Relaxed structures from a DFT study of B on C's site in C (Fd-3m)

They can include metastable forms and reference structures, such as a clean host or a free molecule. Learned potentials proposed many of the starting structures, and made any amorphous part.

A periodic cell (BC279, net moment 1 μB), relaxed in r2SCAN with forces of up to 0.13 eV/Å left:
280
Lattice="0 -7.1195 10.6792 -7.1195 -10.6792 0 10.6792 0 -7.1195" pbc="T T T"
B 3.996 -10.234 -6.676
C 9.334 -1.341 -6.683
C 3.092 -9.325 -5.763
C 4.893 -7.567 -5.786
C 6.674 -5.784 -5.785
C 8.453 -4.004 -5.784
C 8.455 -0.445 -5.785
C 2.214 -10.226 -4.889
C 3.992 -8.451 -4.892
C 5.78 -6.676 -4.897
C 7.561 -4.895 -4.894
C 5.78 -3.116 -4.894
C 9.342 -3.114 -4.895
C 7.561 -1.335 -4.895
C 3.115 -11.123 -4.007
C 1.327 -9.348 -3.998
C 4.893 -9.346 -4.007
C 3.116 -7.56 -3.999
C 6.672 -7.565 -4.007
C 4.893 -5.784 -4.005
C 6.673 -4.004 -4.005
C 4.893 -2.224 -4.004
C 8.454 -2.224 -4.006
C 6.673 -0.446 -4.004
C 2.222 -12.014 -3.116
C 0.438 -10.235 -3.111
C 4.001 -10.234 -3.117
C 2.221 -8.454 -3.114
C 5.781 -8.457 -3.117
C 0.443 -6.675 -3.115
C 4.001 -6.672 -3.112
C 7.561 -6.676 -3.116
C 2.222 -4.893 -3.114
C 5.781 -4.895 -3.115
C 4 -3.113 -3.114
C 7.562 -3.115 -3.115
C 5.78 -1.335 -3.113
C 3.114 -12.905 -2.225
C -2.226 -11.124 -2.225
C 1.334 -11.125 -2.224
C 4.894 -11.124 -2.225
C -0.447 -9.345 -2.223
C 3.114 -9.345 -2.225
C 1.335 -7.565 -2.224
C 4.893 -7.565 -2.225
C -0.444 -5.785 -2.225
C 3.113 -5.783 -2.223
C 6.673 -5.784 -2.226
C 1.335 -4.004 -2.224
C 4.894 -4.003 -2.225
C 8.454 -4.004 -2.226
C 3.113 -2.223 -2.223
C 6.674 -2.225 -2.225
C 2.221 -13.794 -1.335
C 0.442 -12.014 -1.334
C 4.002 -12.014 -1.336
C -1.338 -10.234 -1.334
C 2.222 -10.235 -1.336
C 5.782 -10.235 -1.335
C -3.115 -8.453 -1.336
C 0.442 -8.454 -1.334
C 4.001 -8.455 -1.335
C 7.561 -8.455 -1.336
C -1.336 -6.674 -1.335
C 2.222 -6.674 -1.333
C 5.781 -6.675 -1.337
C 0.443 -4.894 -1.334
C 4.002 -4.894 -1.335
C 7.561 -4.895 -1.336
C 2.221 -3.113 -1.332
C 5.782 -3.114 -1.335
C 4.002 -1.333 -1.333
C 3.114 -14.684 -0.445
C 1.334 -12.905 -0.445
C 4.894 -12.903 -0.447
C -4.005 -11.123 -0.444
C -0.446 -11.124 -0.444
C 3.114 -11.124 -0.446
C -2.225 -9.344 -0.445
C 1.335 -9.345 -0.445
C 4.893 -9.345 -0.446
C -3.998 -7.558 -0.445
C -0.445 -7.564 -0.444
C 3.113 -7.565 -0.444
C 6.671 -7.565 -0.447
C -2.223 -5.782 -0.445
C 1.335 -5.783 -0.444
C 4.893 -5.785 -0.445
C 8.453 -5.784 -0.446
C -0.445 -4.003 -0.444
C 3.115 -4.005 -0.445
C 6.675 -4.005 -0.445
C 1.334 -2.222 -0.443
C 4.895 -2.225 -0.444
C 0.443 -13.795 0.445
C 4.002 -13.792 0.442
C -1.337 -12.015 0.445
C 2.222 -12.014 0.444
C 5.782 -12.014 0.444
C -3.118 -10.234 0.445
C 0.443 -10.234 0.445
C 4.002 -10.235 0.445
C -4.892 -8.451 0.435
C -1.337 -8.454 0.445
C 2.222 -8.455 0.446
C 5.781 -8.456 0.445
C -3.114 -6.672 0.443
C 0.443 -6.674 0.446
C 4.002 -6.676 0.446
C 7.557 -6.675 0.44
C -1.336 -4.894 0.446
C 2.223 -4.894 0.447
C 5.782 -4.895 0.444
C 9.342 -4.896 0.445
C 0.442 -3.112 0.446
C 4.005 -3.117 0.446
C 2.227 -1.338 0.453
C 1.336 -14.686 1.336
C -3.998 -12.911 1.336
C -0.444 -12.905 1.335
C 3.114 -12.904 1.334
C -2.224 -11.124 1.335
C 1.334 -11.124 1.334
C 4.893 -11.125 1.334
C -4.005 -9.345 1.334
C -0.446 -9.345 1.335
C 3.114 -9.345 1.335
C 6.673 -9.344 1.335
C -2.225 -7.563 1.334
C 1.335 -7.564 1.336
C 4.894 -7.565 1.336
C 8.446 -7.562 1.328
C -0.445 -5.784 1.336
C 3.114 -5.785 1.336
C 6.673 -5.785 1.334
C 10.235 -5.786 1.338
C 1.334 -4.004 1.336
C 4.896 -4.007 1.335
C -0.445 -2.222 1.334
C -5.756 -11.148 1.359
C 4.008 -15.57 2.22
C -1.337 -13.794 2.224
C 2.223 -13.795 2.225
C -6.672 -12.017 2.228
C -3.115 -12.015 2.225
C 0.443 -12.014 2.224
C 4.002 -12.015 2.224
C -4.892 -10.243 2.228
C -1.337 -10.234 2.225
C 2.222 -10.235 2.225
C 5.781 -10.236 2.225
C -3.118 -8.456 2.223
C 0.442 -8.455 2.224
C 4.002 -8.455 2.225
C 7.56 -8.456 2.224
C -1.337 -6.675 2.225
C 2.223 -6.674 2.226
C 5.782 -6.675 2.225
C 9.334 -6.683 2.218
C 0.442 -4.894 2.226
C 4.002 -4.895 2.225
C 7.562 -4.896 2.225
C 2.223 -3.117 2.226
C 1.336 -16.465 3.115
C -0.446 -14.684 3.115
C 3.115 -14.687 3.115
C -5.784 -12.909 3.121
C -2.224 -12.905 3.116
C 1.334 -12.905 3.114
C 4.893 -12.905 3.114
C -3.998 -11.124 3.121
C -0.445 -11.124 3.115
C 3.114 -11.125 3.114
C 6.672 -11.126 3.115
C 8.446 -9.351 3.118
C -2.225 -9.344 3.115
C 1.334 -9.344 3.114
C 4.894 -9.345 3.115
C -0.445 -7.563 3.115
C 3.114 -7.565 3.115
C 6.674 -7.565 3.115
C -2.226 -5.785 3.115
C 1.334 -5.784 3.116
C 4.894 -5.785 3.115
C -0.446 -4.005 3.116
C 3.115 -4.006 3.116
C -1.337 -15.575 4.004
C 2.215 -15.568 4.012
C -3.117 -13.795 4.005
C 0.438 -13.79 4.005
C 4.002 -13.797 4.004
C -4.897 -12.015 4.007
C -1.337 -12.013 4.004
C 2.222 -12.015 4.004
C 5.781 -12.016 4.004
C -3.114 -10.236 4.007
C 0.443 -10.234 4.004
C 4.002 -10.235 4.004
C 7.557 -10.239 4.005
C -1.337 -8.454 4.004
C 2.222 -8.454 4.005
C 5.782 -8.455 4.005
C 0.442 -6.675 4.005
C 4.003 -6.675 4.004
C 7.564 -6.675 4.004
C -1.338 -4.896 4.005
C 2.222 -4.895 4.006
C 0.442 -3.117 4.007
C -0.445 -16.465 4.894
C -2.224 -14.686 4.895
C 1.327 -14.679 4.892
C -4.004 -12.906 4.896
C -0.447 -12.902 4.895
C 3.114 -12.905 4.893
C -2.223 -11.124 4.897
C 1.335 -11.124 4.893
C 4.893 -11.125 4.894
C -4.005 -9.345 4.894
C -0.445 -9.343 4.894
C 3.114 -9.344 4.894
C 6.672 -9.345 4.896
C -2.226 -7.564 4.894
C 1.334 -7.564 4.895
C 4.894 -7.565 4.894
C -0.445 -5.784 4.895
C 3.115 -5.785 4.895
C 1.334 -4.006 4.896
C -3.117 -15.574 5.784
C 0.441 -15.574 5.785
C -4.897 -13.794 5.785
C -1.338 -13.795 5.785
C 2.221 -13.793 5.784
C -3.118 -12.014 5.785
C 0.443 -12.014 5.784
C 4.001 -12.015 5.784
C -1.336 -10.234 5.784
C 2.222 -10.234 5.784
C 0.442 -8.454 5.784
C 4.002 -8.454 5.784
C -1.338 -6.675 5.784
C 2.223 -6.674 5.785
C 5.783 -6.675 5.783
C 0.442 -4.896 5.786
C -2.222 -16.465 6.672
C -4.003 -14.683 6.674
C -0.445 -14.685 6.675
C -2.224 -12.903 6.674
C 1.335 -12.904 6.675
C -4.005 -11.124 6.675
C -0.445 -11.126 6.673
C 3.114 -11.123 6.674
C -2.226 -9.344 6.674
C 1.334 -9.343 6.674
C -0.445 -7.564 6.675
C 3.115 -7.564 6.674
C 1.335 -5.785 6.675
C -3.114 -17.352 7.561
C -4.896 -15.573 7.562
C -1.337 -15.574 7.564
C -3.116 -13.794 7.564
C -1.337 -12.015 7.565
C -3.117 -10.235 7.565
C 0.442 -10.237 7.561
C -1.338 -8.455 7.563
C 2.221 -8.452 7.566
C 0.442 -6.674 7.567
C -3.998 -16.464 8.448
C -5.784 -14.679 8.449
C -0.443 -9.349 8.45
C -2.223 -14.683 8.453
C -4.004 -12.904 8.453
C -2.225 -11.124 8.455
C 1.335 -7.563 8.457
C -4.892 -17.344 9.34
C -4.896 -13.793 9.343
C -3.117 -12.015 9.344
C -1.338 -10.235 9.344
C 0.433 -8.458 9.34
C -5.756 -16.441 10.211
C -0.468 -7.586 10.213

A periodic cell (BC127, charge +1), relaxed in HSE06:
128
Lattice="7.1195 -7.1195 0 7.1195 0 7.1195 0 -7.1195 7.1195" pbc="T T T"
C 4.885 -3.995 1.338
C 3.118 -2.224 1.338
C 6.629 -5.757 1.362
C 1.355 -0.464 1.363
C 7.581 -8.455 2.234
C 5.788 -6.665 2.231
C 4.011 -4.89 2.229
C 2.232 -3.112 2.23
C 6.675 -7.56 3.117
C 4.885 -5.781 3.124
C 8.453 -5.784 3.115
C 3.113 -4 3.12
C 6.669 -3.998 3.121
C 1.332 -2.225 3.122
C 4.894 -2.221 3.118
C 3.12 -0.442 3.122
C 7.574 -10.23 4.008
C 5.792 -8.45 4.007
C 9.351 -8.451 4.009
C 4.012 -6.67 4.008
C 7.571 -6.672 4.006
C 2.233 -4.889 4.008
C 5.793 -4.893 4.008
C 4.014 -3.11 4.009
C 6.675 -9.341 4.897
C 4.896 -7.561 4.898
C 8.453 -7.561 4.899
C 3.119 -5.782 4.895
C 6.676 -5.781 4.899
C 10.233 -5.781 4.898
C 1.332 -3.997 4.894
C 4.894 -4.002 4.898
C 8.455 -4.002 4.898
C 3.111 -2.221 4.898
C 6.669 -2.223 4.896
C 4.885 -0.44 4.892
C 7.581 -12.005 5.783
C 5.792 -10.231 5.788
C 9.351 -10.229 5.788
C 4.013 -8.451 5.788
C 7.57 -8.451 5.788
C 11.13 -8.451 5.788
C 2.244 -6.662 5.783
C 5.792 -6.671 5.788
C 9.35 -6.671 5.788
C 4.015 -4.891 5.788
C 7.571 -4.891 5.788
C 5.793 -3.109 5.789
C 6.675 -11.122 6.678
C 4.895 -9.34 6.678
C 8.454 -9.341 6.678
C 3.115 -7.559 6.68
C 6.676 -7.561 6.678
C 10.231 -7.562 6.677
C 1.355 -5.757 6.654
C 4.898 -5.781 6.678
C 8.454 -5.781 6.678
C 12.008 -5.781 6.679
C 3.12 -3.998 6.678
C 6.675 -4.001 6.678
C 10.233 -4 6.68
C 4.884 -2.227 6.678
C 8.454 -2.218 6.682
C 6.629 -0.465 6.654
B 7.598 -13.79 7.569
C 5.789 -12.008 7.573
C 9.364 -12.003 7.56
C 4.012 -10.231 7.568
C 7.571 -10.232 7.567
C 11.132 -10.23 7.569
C 2.244 -8.456 7.576
C 5.792 -8.452 7.567
C 9.35 -8.451 7.568
C 12.908 -8.453 7.563
C 4.015 -6.671 7.568
C 7.57 -6.671 7.568
C 11.129 -6.671 7.568
C 5.792 -4.89 7.569
C 9.349 -4.891 7.568
C 7.571 -3.11 7.569
C 8.453 -11.124 8.454
C 6.676 -9.34 8.458
C 10.233 -9.341 8.458
C 4.898 -7.561 8.458
C 8.454 -7.561 8.458
C 12.008 -7.56 8.458
C 3.115 -5.783 8.456
C 6.676 -5.781 8.458
C 10.232 -5.78 8.459
C 4.896 -4.001 8.458
C 8.455 -3.999 8.459
C 6.675 -2.219 8.457
C 7.576 -12.013 9.345
C 11.133 -12.011 9.348
C 5.793 -10.232 9.346
C 9.352 -10.232 9.347
C 12.913 -10.23 9.347
C 4.015 -8.451 9.348
C 7.571 -8.45 9.348
C 11.129 -8.449 9.349
C 5.792 -6.67 9.348
C 9.349 -6.67 9.348
C 7.572 -4.891 9.348
C 9.364 -13.798 9.354
C 10.235 -11.121 10.237
C 8.455 -9.34 10.237
C 12.015 -9.34 10.236
C 6.675 -7.561 10.238
C 10.233 -7.559 10.239
C 4.896 -5.781 10.238
C 8.455 -5.78 10.239
C 6.677 -4.001 10.238
C 11.131 -13.79 11.128
C 9.353 -12.012 11.126
C 12.913 -12.011 11.128
C 7.579 -10.23 11.128
C 11.133 -10.23 11.129
C 5.793 -8.449 11.129
C 9.352 -8.449 11.129
C 7.571 -6.67 11.129
C 12.015 -11.122 12.018
C 10.233 -9.339 12.019
C 8.454 -7.557 12.021
C 6.676 -5.782 12.019
C 12.908 -13.795 12.905
C 11.129 -12.01 12.908
C 9.352 -10.23 12.909
C 7.577 -8.447 12.911

A periodic cell (BC127, net moment 1 μB), relaxed in HSE06:
128
Lattice="7.1195 -7.1195 0 7.1195 0 7.1195 0 -7.1195 7.1195" pbc="T T T"
C 4.885 -3.998 1.335
C 3.116 -2.227 1.332
C 6.638 -5.759 1.357
C 1.352 -0.465 1.356
C 7.573 -8.455 2.229
C 5.779 -6.664 2.228
C 4.002 -4.891 2.226
C 2.224 -3.112 2.225
C 6.671 -7.56 3.112
C 4.884 -5.783 3.12
C 8.449 -5.784 3.111
C 3.108 -4.001 3.115
C 6.669 -3.999 3.118
C 1.327 -2.226 3.118
C 4.89 -2.221 3.115
C 3.115 -0.44 3.118
C 7.566 -10.232 4.005
C 5.785 -8.451 4.003
C 9.343 -8.452 4.005
C 4.004 -6.671 4.004
C 7.563 -6.672 4.003
C 2.224 -4.892 4.005
C 5.783 -4.892 4.005
C 4.003 -3.112 4.005
C 6.671 -9.342 4.894
C 4.892 -7.562 4.894
C 8.45 -7.561 4.894
C 3.116 -5.784 4.891
C 6.671 -5.782 4.894
C 10.23 -5.782 4.894
C 1.328 -3.999 4.891
C 4.89 -4.002 4.895
C 8.451 -4.003 4.894
C 3.109 -2.222 4.895
C 6.67 -2.226 4.891
C 4.885 -0.441 4.89
C 7.573 -12.008 5.78
C 5.785 -10.233 5.785
C 9.343 -10.231 5.784
C 4.004 -8.451 5.785
C 7.563 -8.452 5.784
C 11.122 -8.452 5.784
C 2.232 -6.664 5.779
C 5.783 -6.672 5.784
C 9.342 -6.672 5.784
C 4.005 -4.891 5.784
C 7.563 -4.892 5.784
C 5.783 -3.112 5.785
C 6.672 -11.124 6.676
C 4.892 -9.342 6.674
C 8.45 -9.342 6.675
C 3.11 -7.561 6.675
C 6.671 -7.562 6.674
C 10.229 -7.562 6.675
C 1.352 -5.76 6.651
C 4.891 -5.782 6.675
C 8.451 -5.782 6.674
C 12.009 -5.783 6.676
C 3.114 -3.999 6.677
C 6.672 -4.001 6.675
C 10.23 -4.002 6.674
C 4.884 -2.226 6.676
C 8.451 -2.22 6.676
C 6.638 -0.466 6.651
B 7.576 -13.793 7.562
C 5.78 -12.008 7.571
C 9.35 -12.008 7.556
C 4.005 -10.233 7.565
C 7.563 -10.233 7.564
C 11.123 -10.231 7.563
C 2.232 -8.458 7.572
C 5.783 -8.452 7.564
C 9.342 -8.452 7.564
C 12.899 -8.454 7.557
C 4.004 -6.672 7.564
C 7.562 -6.671 7.565
C 11.123 -6.672 7.565
C 5.783 -4.891 7.564
C 9.342 -4.892 7.565
C 7.564 -3.11 7.564
C 8.45 -11.125 8.452
C 6.672 -9.342 8.454
C 10.23 -9.342 8.453
C 4.891 -7.562 8.454
C 8.451 -7.562 8.454
C 12.009 -7.561 8.453
C 3.109 -5.784 8.453
C 6.67 -5.781 8.455
C 10.229 -5.782 8.455
C 4.891 -4.002 8.455
C 8.45 -4.001 8.454
C 6.672 -2.219 8.453
C 9.349 -13.801 9.349
C 7.561 -12.011 9.344
C 11.123 -12.013 9.343
C 5.783 -10.231 9.345
C 9.343 -10.233 9.342
C 12.904 -10.23 9.343
C 4.004 -8.452 9.345
C 7.563 -8.452 9.344
C 11.123 -8.451 9.343
C 5.783 -6.672 9.345
C 9.342 -6.672 9.345
C 7.563 -4.892 9.344
C 10.23 -11.123 10.233
C 8.451 -9.342 10.234
C 12.011 -9.341 10.233
C 6.671 -7.562 10.235
C 10.231 -7.562 10.234
C 4.891 -5.782 10.234
C 8.45 -5.782 10.235
C 6.671 -4.002 10.234
C 11.123 -13.793 11.125
C 9.343 -12.013 11.122
C 12.904 -12.013 11.126
C 7.565 -10.232 11.123
C 11.124 -10.232 11.123
C 5.784 -8.451 11.125
C 9.343 -8.451 11.124
C 7.564 -6.672 11.126
C 12.011 -11.122 12.015
C 10.231 -9.341 12.014
C 8.451 -7.56 12.017
C 6.672 -5.784 12.016
C 12.899 -13.799 12.901
C 11.123 -12.013 12.905
C 9.343 -10.231 12.904
C 7.561 -8.454 12.902

A periodic cell (BC127, charge -1), relaxed in HSE06:
128
Lattice="7.1195 -7.1195 0 7.1195 0 7.1195 0 -7.1195 7.1195" pbc="T T T"
C 4.891 -4 1.332
C 3.119 -2.228 1.33
C 6.652 -5.762 1.356
C 1.357 -0.466 1.355
C 7.573 -8.456 2.228
C 5.779 -6.665 2.228
C 4.002 -4.894 2.225
C 2.224 -3.114 2.224
C 6.676 -7.563 3.112
C 4.89 -5.787 3.118
C 8.453 -5.785 3.111
C 3.114 -4.005 3.113
C 6.678 -4.001 3.118
C 1.332 -2.228 3.117
C 4.895 -2.223 3.114
C 3.119 -0.442 3.118
C 7.566 -10.233 4.003
C 5.785 -8.453 4.004
C 9.343 -8.455 4.005
C 4.003 -6.672 4.004
C 7.563 -6.673 4.003
C 2.224 -4.894 4.004
C 5.782 -4.894 4.004
C 4.002 -3.114 4.003
C 6.675 -9.345 4.894
C 4.895 -7.564 4.893
C 8.455 -7.563 4.894
C 3.119 -5.787 4.891
C 6.675 -5.784 4.894
C 10.235 -5.783 4.894
C 1.332 -4 4.889
C 4.895 -4.005 4.894
C 8.455 -4.005 4.893
C 3.114 -2.224 4.895
C 6.677 -2.229 4.89
C 4.892 -0.441 4.89
C 7.572 -12.009 5.779
C 5.785 -10.235 5.786
C 9.343 -10.234 5.783
C 4.002 -8.452 5.785
C 7.563 -8.454 5.783
C 11.122 -8.455 5.783
C 2.228 -6.665 5.78
C 5.783 -6.674 5.784
C 9.344 -6.674 5.784
C 4.004 -4.893 5.783
C 7.563 -4.894 5.784
C 5.782 -3.115 5.784
C 6.676 -11.128 6.675
C 4.895 -9.343 6.673
C 8.455 -9.344 6.673
C 3.112 -7.563 6.675
C 6.674 -7.564 6.674
C 10.236 -7.563 6.674
C 1.358 -5.761 6.651
C 4.894 -5.784 6.674
C 8.455 -5.784 6.673
C 12.018 -5.784 6.675
C 3.119 -4.001 6.677
C 6.675 -4.003 6.674
C 10.234 -4.004 6.674
C 4.891 -2.228 6.677
C 8.454 -2.222 6.674
C 6.653 -0.466 6.65
B 7.562 -13.793 7.563
C 5.779 -12.009 7.574
C 9.347 -12.011 7.555
C 4.004 -10.234 7.566
C 7.563 -10.236 7.563
C 11.123 -10.234 7.561
C 2.228 -8.458 7.572
C 5.783 -8.454 7.564
C 9.343 -8.454 7.563
C 12.899 -8.457 7.554
C 4.002 -6.675 7.564
C 7.563 -6.674 7.564
C 11.126 -6.674 7.564
C 5.783 -4.894 7.563
C 9.343 -4.895 7.564
C 7.563 -3.112 7.564
C 8.454 -11.127 8.452
C 6.675 -9.345 8.453
C 10.235 -9.344 8.453
C 4.895 -7.564 8.454
C 8.455 -7.565 8.454
C 12.018 -7.563 8.452
C 3.112 -5.786 8.454
C 6.675 -5.784 8.454
C 10.236 -5.785 8.454
C 4.895 -4.005 8.454
C 8.455 -4.004 8.453
C 6.676 -2.221 8.452
C 9.346 -13.804 9.348
C 7.553 -12.009 9.347
C 11.122 -12.016 9.342
C 5.782 -10.233 9.345
C 9.341 -10.235 9.341
C 12.905 -10.232 9.341
C 4.003 -8.455 9.344
C 7.563 -8.454 9.344
C 11.124 -8.453 9.342
C 5.783 -6.674 9.344
C 9.343 -6.674 9.343
C 7.564 -4.894 9.343
C 10.235 -11.124 10.232
C 8.455 -9.344 10.234
C 12.016 -9.343 10.233
C 6.675 -7.564 10.234
C 10.236 -7.564 10.234
C 4.895 -5.784 10.234
C 8.455 -5.784 10.234
C 6.675 -4.004 10.233
C 11.123 -13.796 11.124
C 9.342 -12.015 11.122
C 12.904 -12.015 11.124
C 7.561 -10.234 11.123
C 11.123 -10.233 11.123
C 5.783 -8.454 11.123
C 9.342 -8.453 11.124
C 7.564 -6.674 11.124
C 12.016 -11.124 12.014
C 10.235 -9.343 12.014
C 8.454 -7.563 12.016
C 6.677 -5.785 12.015
C 12.899 -13.802 12.899
C 11.124 -12.014 12.905
C 9.342 -10.233 12.904
C 7.553 -8.458 12.898

A periodic cell (BC127, charge +1), relaxed in DD-RSH-CAM:
128
Lattice="7.1195 -7.1195 0 7.1195 0 7.1195 0 -7.1195 7.1195" pbc="T T T"
C 4.884 -3.995 1.338
C 3.118 -2.224 1.338
C 6.629 -5.757 1.362
C 1.354 -0.464 1.363
C 7.582 -8.455 2.233
C 5.788 -6.665 2.231
C 4.011 -4.89 2.229
C 2.232 -3.112 2.23
C 6.675 -7.56 3.117
C 4.885 -5.781 3.124
C 8.453 -5.784 3.115
C 3.112 -3.999 3.12
C 6.669 -3.998 3.121
C 1.331 -2.225 3.122
C 4.894 -2.221 3.118
C 3.119 -0.441 3.122
C 7.574 -10.23 4.008
C 5.792 -8.45 4.007
C 9.351 -8.451 4.009
C 4.012 -6.67 4.008
C 7.571 -6.672 4.006
C 2.233 -4.889 4.008
C 5.793 -4.893 4.008
C 4.014 -3.11 4.009
C 6.675 -9.341 4.897
C 4.896 -7.561 4.898
C 8.453 -7.561 4.899
C 3.119 -5.782 4.895
C 6.676 -5.781 4.899
C 10.233 -5.781 4.898
C 1.331 -3.997 4.894
C 4.894 -4.002 4.898
C 8.455 -4.002 4.898
C 3.111 -2.221 4.898
C 6.669 -2.223 4.896
C 4.885 -0.44 4.892
C 7.582 -12.005 5.784
C 5.792 -10.232 5.788
C 9.351 -10.229 5.788
C 4.013 -8.45 5.788
C 7.57 -8.452 5.788
C 11.13 -8.451 5.788
C 2.244 -6.662 5.783
C 5.792 -6.671 5.788
C 9.35 -6.671 5.788
C 4.015 -4.891 5.788
C 7.571 -4.891 5.789
C 5.793 -3.109 5.79
C 6.675 -11.122 6.679
C 4.895 -9.341 6.678
C 8.454 -9.341 6.678
C 3.115 -7.559 6.68
C 6.676 -7.561 6.678
C 10.231 -7.562 6.677
C 1.354 -5.757 6.655
C 4.898 -5.781 6.678
C 8.454 -5.781 6.678
C 12.008 -5.781 6.679
C 3.119 -3.998 6.678
C 6.675 -4.001 6.678
C 10.233 -4 6.68
C 4.884 -2.227 6.678
C 8.454 -2.218 6.682
C 6.629 -0.465 6.654
B 7.597 -13.79 7.569
C 5.789 -12.008 7.574
C 9.364 -12.003 7.56
C 4.012 -10.231 7.569
C 7.571 -10.232 7.567
C 11.132 -10.23 7.569
C 2.244 -8.456 7.576
C 5.792 -8.452 7.567
C 9.35 -8.451 7.568
C 12.908 -8.453 7.563
C 4.015 -6.671 7.568
C 7.57 -6.671 7.568
C 11.129 -6.671 7.568
C 5.792 -4.89 7.569
C 9.349 -4.891 7.568
C 7.571 -3.11 7.569
C 8.453 -11.124 8.454
C 6.676 -9.34 8.458
C 10.234 -9.341 8.458
C 4.898 -7.561 8.458
C 8.454 -7.561 8.458
C 12.008 -7.56 8.457
C 3.114 -5.783 8.456
C 6.676 -5.781 8.458
C 10.231 -5.78 8.459
C 4.896 -4.001 8.458
C 8.455 -3.999 8.459
C 6.675 -2.219 8.457
C 7.576 -12.013 9.346
C 11.133 -12.011 9.348
C 5.793 -10.232 9.346
C 9.353 -10.232 9.347
C 12.913 -10.23 9.347
C 4.015 -8.451 9.347
C 7.571 -8.45 9.348
C 11.129 -8.449 9.349
C 5.792 -6.67 9.348
C 9.349 -6.67 9.348
C 7.572 -4.891 9.348
C 9.364 -13.799 9.354
C 10.235 -11.121 10.237
C 8.455 -9.34 10.237
C 12.015 -9.34 10.236
C 6.675 -7.561 10.238
C 10.233 -7.559 10.239
C 4.896 -5.781 10.238
C 8.455 -5.78 10.239
C 6.677 -4.001 10.238
C 11.131 -13.79 11.128
C 9.353 -12.012 11.126
C 12.913 -12.011 11.129
C 7.579 -10.23 11.128
C 11.133 -10.229 11.129
C 5.793 -8.449 11.129
C 9.352 -8.449 11.129
C 7.571 -6.67 11.129
C 12.015 -11.122 12.018
C 10.233 -9.34 12.019
C 8.453 -7.557 12.021
C 6.676 -5.782 12.019
C 12.908 -13.795 12.905
C 11.129 -12.01 12.909
C 9.352 -10.23 12.909
C 7.577 -8.447 12.911

A periodic cell (BC127, net moment 1 μB), relaxed in DD-RSH-CAM:
128
Lattice="7.1195 -7.1195 0 7.1195 0 7.1195 0 -7.1195 7.1195" pbc="T T T"
C 4.885 -3.998 1.335
C 3.116 -2.227 1.332
C 6.638 -5.759 1.357
C 1.352 -0.465 1.356
C 7.573 -8.455 2.229
C 5.779 -6.664 2.228
C 4.002 -4.891 2.226
C 2.224 -3.112 2.225
C 6.671 -7.56 3.112
C 4.884 -5.783 3.12
C 8.449 -5.784 3.111
C 3.108 -4.001 3.115
C 6.669 -3.999 3.118
C 1.327 -2.226 3.118
C 4.89 -2.221 3.115
C 3.115 -0.44 3.118
C 7.566 -10.232 4.005
C 5.785 -8.451 4.003
C 9.343 -8.452 4.005
C 4.004 -6.671 4.004
C 7.563 -6.672 4.003
C 2.224 -4.892 4.005
C 5.783 -4.892 4.005
C 4.003 -3.112 4.005
C 6.671 -9.342 4.894
C 4.892 -7.562 4.894
C 8.45 -7.561 4.894
C 3.116 -5.784 4.891
C 6.671 -5.782 4.894
C 10.23 -5.782 4.894
C 1.328 -3.999 4.891
C 4.89 -4.002 4.895
C 8.451 -4.003 4.894
C 3.109 -2.222 4.895
C 6.67 -2.226 4.891
C 4.885 -0.441 4.89
C 7.573 -12.008 5.78
C 5.785 -10.233 5.785
C 9.343 -10.231 5.784
C 4.004 -8.451 5.785
C 7.563 -8.452 5.784
C 11.122 -8.452 5.784
C 2.232 -6.664 5.779
C 5.783 -6.672 5.784
C 9.342 -6.672 5.784
C 4.005 -4.891 5.784
C 7.563 -4.892 5.784
C 5.783 -3.112 5.785
C 6.672 -11.124 6.676
C 4.892 -9.342 6.674
C 8.45 -9.342 6.675
C 3.11 -7.561 6.675
C 6.671 -7.562 6.674
C 10.229 -7.562 6.675
C 1.352 -5.76 6.651
C 4.891 -5.782 6.675
C 8.451 -5.782 6.674
C 12.009 -5.783 6.676
C 3.114 -3.999 6.677
C 6.672 -4.001 6.675
C 10.23 -4.002 6.674
C 4.884 -2.226 6.676
C 8.451 -2.22 6.676
C 6.638 -0.466 6.651
B 7.576 -13.793 7.562
C 5.78 -12.008 7.571
C 9.35 -12.008 7.556
C 4.005 -10.233 7.565
C 7.563 -10.233 7.564
C 11.123 -10.231 7.563
C 2.232 -8.458 7.572
C 5.783 -8.452 7.564
C 9.342 -8.452 7.564
C 12.899 -8.454 7.557
C 4.004 -6.672 7.564
C 7.562 -6.671 7.565
C 11.123 -6.672 7.565
C 5.783 -4.891 7.564
C 9.342 -4.892 7.565
C 7.564 -3.11 7.564
C 8.45 -11.125 8.452
C 6.672 -9.342 8.454
C 10.23 -9.342 8.453
C 4.891 -7.562 8.454
C 8.451 -7.562 8.454
C 12.009 -7.561 8.453
C 3.109 -5.784 8.453
C 6.67 -5.781 8.455
C 10.229 -5.782 8.455
C 4.891 -4.002 8.455
C 8.45 -4.001 8.454
C 6.672 -2.219 8.453
C 9.349 -13.801 9.349
C 7.561 -12.011 9.344
C 11.123 -12.013 9.343
C 5.783 -10.231 9.345
C 9.343 -10.233 9.342
C 12.904 -10.23 9.343
C 4.004 -8.452 9.345
C 7.563 -8.452 9.344
C 11.123 -8.451 9.343
C 5.783 -6.672 9.345
C 9.342 -6.672 9.345
C 7.563 -4.892 9.344
C 10.23 -11.123 10.233
C 8.451 -9.342 10.234
C 12.011 -9.341 10.233
C 6.671 -7.562 10.235
C 10.231 -7.562 10.234
C 4.891 -5.782 10.234
C 8.45 -5.782 10.235
C 6.671 -4.002 10.234
C 11.123 -13.793 11.125
C 9.343 -12.013 11.122
C 12.904 -12.013 11.126
C 7.565 -10.232 11.123
C 11.124 -10.232 11.123
C 5.784 -8.451 11.125
C 9.343 -8.451 11.124
C 7.564 -6.672 11.126
C 12.011 -11.122 12.015
C 10.231 -9.341 12.014
C 8.451 -7.56 12.017
C 6.672 -5.784 12.016
C 12.899 -13.799 12.901
C 11.123 -12.013 12.905
C 9.343 -10.231 12.904
C 7.561 -8.454 12.902
